Trigonal MnSeS from first principles

This crystal was built from MnS2 (P-3m1) by making a 2 + 2 superlattice of S and Se (0001) planes.

How was it computed?
r2SCAN+rVV10: meta-GGA DFT (VASP), gave the structure
rev-vdW-DF2: plane-wave DFT (VASP), relaxed for itself

Computing times, on virtual CPUs of a shared Intel Xeon server
Method | k-points | One run
r2SCAN+rVV10 (VASP) | 12×12×3 | not given
rev-vdW-DF2 (VASP) | 12×12×3 | not given
mBEEF (VASP) | 12×12×3 | not given
HSE06 (VASP) | 7×7×2 | not given
PBEsol+DMFT (w2dynamics) | 12×12×4 | 4.4 min on 8 CPUs
One run is the wall time to compute the 6-atom cell from scratch, at fixed geometry with those k-points, plus any analysis of its bands, orbitals and charges, which differs between methods. DMFT's k-points and times are for primitive cells, which can have fewer atoms, and one run covers its bands and all the iterations of its loop.

r2SCAN+rVV10 tends to overstate a metal's moments. The formation energy's elemental references include antiferromagnetic fcc Mn and the S8 molecule. The density of states is a broadened average over interpolated bands, and can be 20% or more from the value at the Fermi level itself. The spins were started parallel, and another order may lie lower.

What does the calculation predict?
Property | r2SCAN+rVV10 | rev-vdW-DF2
Formation energy (eV/atom) | −0.766 | −0.573
Spin moment per atom (μB) | 1.00 | 0.88
Volume per atom (Å³) | 19.53 | 18.58
Density of states within 0.4 eV of E_F (states/eV per atom) | 0.24 | 0.54

It has no band gap in r2SCAN+rVV10, and the states at the Fermi level are mainly Mn d, S p and Se p. Dynamical mean-field theory (PBEsol+DMFT in w2dynamics; U = 6 eV and J = 0.76 eV on Mn d; a static U of 3 eV on S p and 3 eV on Se p) describes the paramagnet at 600 K. Such results depend on U and J, and some true Mott insulators stay metals. The paramagnet is a metal whose carriers scatter strongly off the large moments of Mn, so no mass enhancement is given. It has unscreened d moments of up to 3.0 μB.

Where are the atoms?
The crystal is trigonal (P-3m1). Its primitive cell in POSCAR format:
MnSeS
1.0
3.466 0 0
-1.733 3.0016 0
0 0 11.2625
Se S Mn
2 2 2
Direct
0.3333 0.6667 0.1124
0.6667 0.3333 0.3876
0.3333 0.6667 0.6266
0.6667 0.3333 0.8734
0 0 0.9833
0 0 0.5167